Relaxed structures: ScGaN2

In ScGaN2, one Ga atom in 9 was replaced by Si or Sn. All runs used one cell of 36 atoms, in which the atoms and the lattice relaxed.

Si substituting for Ga in ScGaN2 (P3m1), 1 in 9, spin-polarized, relaxed in r2SCAN (VASP):
{"group": "R3m", "cell": {"a": 10.126, "c": 15.734}, "sites": [["Ga", "3a", 0, 0, 0.1685], ["Ga", "3a", 0, 0, 0.5011], ["Ga", "18c", 0.0036, 0.3334, 0.834], ["N", "3a", 0, 0, 0.0446], ["N", "3a", 0, 0, 0.3777], ["N", "3a", 0, 0, 0.7193], ["N", "9b", 0.1982, 0.0991, 0.8641], ["N", "9b", 0.2215, 0.1108, 0.2031], ["N", "9b", 0.2221, 0.4441, 0.2017], ["N", "18c", 0.0004, 0.3353, 0.3769], ["Sc", "9b", 0.2202, 0.1101, 0.002], ["Sc", "9b", 0.2213, 0.1107, 0.6711], ["Sc", "9b", 0.2221, 0.4441, 0.0059], ["Si", "3a", 0, 0, 0.8301]]}

Si substituting for Ga in ScGaN2 (P3m1), 1 in 9, spin-polarized, relaxed in PBEsol (VASP):
{"group": "R3m", "cell": {"a": 10.066, "c": 15.683}, "sites": [["Ga", "3a", 0, 0, 0.1683], ["Ga", "3a", 0, 0, 0.5009], ["Ga", "18c", 0.0033, 0.3337, 0.8339], ["N", "3a", 0, 0, 0.0443], ["N", "3a", 0, 0, 0.3774], ["N", "3a", 0, 0, 0.7191], ["N", "9b", 0.1998, 0.0999, 0.8644], ["N", "9b", 0.2216, 0.1108, 0.203], ["N", "9b", 0.2221, 0.4442, 0.202], ["N", "18c", 0.0004, 0.3351, 0.3768], ["Sc", "9b", 0.2204, 0.1102, 0.0022], ["Sc", "9b", 0.2212, 0.1106, 0.6712], ["Sc", "9b", 0.2221, 0.4441, 0.0055], ["Si", "3a", 0, 0, 0.8305]]}

Sn substituting for Ga in ScGaN2 (P3m1), 1 in 9, relaxed in r2SCAN (VASP):
{"group": "R3m", "cell": {"a": 10.242, "c": 15.757}, "sites": [["Ga", "3a", 0, 0, 0.1667], ["Ga", "3a", 0, 0, 0.4985], ["Ga", "18c", 0.0044, 0.3355, 0.1671], ["N", "3a", 0, 0, 0.0413], ["N", "3a", 0, 0, 0.3743], ["N", "3a", 0, 0, 0.7084], ["N", "9b", 0.2145, 0.429, 0.5393], ["N", "9b", 0.2211, 0.1105, 0.5333], ["N", "9b", 0.2221, 0.4442, 0.8654], ["N", "18c", 0.0012, 0.3367, 0.0433], ["Sc", "9b", 0.2204, 0.4408, 0.6768], ["Sc", "9b", 0.2216, 0.4432, 0.335], ["Sc", "9b", 0.222, 0.111, 0.336], ["Sn", "3a", 0, 0, 0.8417]]}

Sn substituting for Ga in ScGaN2 (P3m1), 1 in 9, relaxed in PBEsol (VASP):
{"group": "R3m", "cell": {"a": 10.202, "c": 15.649}, "sites": [["Ga", "3a", 0, 0, 0.1669], ["Ga", "3a", 0, 0, 0.4986], ["Ga", "18c", 0.0045, 0.3356, 0.1673], ["N", "3a", 0, 0, 0.0405], ["N", "3a", 0, 0, 0.3737], ["N", "3a", 0, 0, 0.708], ["N", "9b", 0.2142, 0.4284, 0.5398], ["N", "9b", 0.221, 0.1105, 0.5333], ["N", "9b", 0.2221, 0.4442, 0.8652], ["N", "18c", 0.0014, 0.337, 0.0428], ["Sc", "9b", 0.2203, 0.4405, 0.6772], ["Sc", "9b", 0.2217, 0.4433, 0.3351], ["Sc", "9b", 0.222, 0.111, 0.3358], ["Sn", "3a", 0, 0, 0.8424]]}
